Relaxed structures: La5CoAu2

Films of La5CoAu2 were cut with (010) or (100) faces. Each has the bulk's composition, and bare surfaces. Indices refer to the conventional cell of the ordered crystal (Pbam). The in-plane lattice was held at the bulk's, and all atoms relaxed.

The (100) surface of La5CoAu2 (Pbam), 9.0 Å film, relaxed in r2SCAN+rVV10:
16
Lattice="12.7266 0 0 0 3.9993 0 0 0 20.5657" pbc="T T F"
La 7.463 2 6.702
La 3.83 0 6.919
La 12.603 0 7.445
Au 10.387 2 7.946
Co 6.423 0 8.152
Au 2.066 2 8.42
La 8.913 0 9.734
La 5.585 2 9.687
La 2.549 0 10.831
La 11.949 2 10.878
Au 8.429 2 12.146
Co 0.059 0 12.414
Au 4.024 2 12.619
La 6.24 0 13.121
La 10.193 0 13.647
La 1.1 2 13.863
